Relaxed structures: Co2Cu3

In Co2Cu3, a fraction x of the Co atoms was replaced by Ni. Every composition used one cell of 10 atoms with 4 of these sites, and the atoms and the lattice relaxed.

Co2Cu3 (C2/m), spin-polarized, relaxed in r2SCAN:
{"group": "C2/m", "cell": {"a": 4.346, "b": 12.618, "c": 2.482, "beta": 124.79}, "sites": [["Co", "4g", 0, 0.2055, 0], ["Cu", "2a", 0, 0, 0], ["Cu", "4g", 0, 0.4006, 0]]}

Co2Cu3 (C2/m), spin-polarized, relaxed in PBEsol:
{"group": "C2/m", "cell": {"a": 4.283, "b": 12.592, "c": 2.488, "beta": 125.49}, "sites": [["Co", "4g", 0, 0.2059, 0], ["Cu", "2a", 0, 0, 0], ["Cu", "4g", 0, 0.3996, 0]]}

Co3NiCu6 (C2), spin-polarized, relaxed in PBEsol:
{"group": "C2", "cell": {"a": 4.28, "b": 12.589, "c": 4.281, "beta": 108.67}, "sites": [["Co", "2a", 0, 0.2068, 0], ["Co", "2a", 0, 0.7947, 0], ["Co", "2b", 0, 0.2946, 0.5], ["Cu", "2a", 0, 0.0003, 0], ["Cu", "2a", 0, 0.4002, 0], ["Cu", "2a", 0, 0.6008, 0], ["Cu", "2b", 0, 0.1004, 0.5], ["Cu", "2b", 0, 0.4997, 0.5], ["Cu", "2b", 0, 0.8986, 0.5], ["Ni", "2b", 0, 0.7039, 0.5]]}

CoNiCu3 (Imm2), spin-polarized, relaxed in r2SCAN:
{"group": "Imm2", "cell": {"a": 2.498, "b": 3.534, "c": 12.653}, "sites": [["Co", "2a", 0, 0, 0.204], ["Cu", "2a", 0, 0, 0.3995], ["Cu", "2a", 0, 0, 0.6004], ["Cu", "2a", 0, 0, 0.9997], ["Ni", "2a", 0, 0, 0.7964]]}

CoNiCu3 (Imm2), spin-polarized, relaxed in PBEsol:
{"group": "Imm2", "cell": {"a": 2.482, "b": 3.515, "c": 12.527}, "sites": [["Co", "2a", 0, 0, 0.2044], ["Cu", "2a", 0, 0, 0.3992], ["Cu", "2a", 0, 0, 0.601], ["Cu", "2a", 0, 0, 0.9999], ["Ni", "2a", 0, 0, 0.7956]]}

CoNi3Cu6 (C2), spin-polarized, relaxed in PBEsol:
{"group": "C2", "cell": {"a": 4.301, "b": 12.502, "c": 4.302, "beta": 109.46}, "sites": [["Co", "2b", 0, 0.2945, 0.5], ["Cu", "2a", 0, 0.0007, 0], ["Cu", "2a", 0, 0.3989, 0], ["Cu", "2a", 0, 0.6024, 0], ["Cu", "2b", 0, 0.1002, 0.5], ["Cu", "2b", 0, 0.4995, 0.5], ["Cu", "2b", 0, 0.8983, 0.5], ["Ni", "2a", 0, 0.2035, 0], ["Ni", "2a", 0, 0.7991, 0], ["Ni", "2b", 0, 0.7029, 0.5]]}

Ni2Cu3 (C2/m), spin-polarized, relaxed in r2SCAN:
{"group": "C2/m", "cell": {"a": 4.315, "b": 12.529, "c": 2.493, "beta": 125.28}, "sites": [["Cu", "2a", 0, 0, 0], ["Cu", "4g", 0, 0.3984, 0], ["Ni", "4g", 0, 0.2025, 0]]}

Ni2Cu3 (C2/m), spin-polarized, relaxed in PBEsol:
{"group": "C2/m", "cell": {"a": 4.308, "b": 12.442, "c": 2.48, "beta": 125.13}, "sites": [["Cu", "2a", 0, 0, 0], ["Cu", "4g", 0, 0.3981, 0], ["Ni", "4g", 0, 0.2018, 0]]}
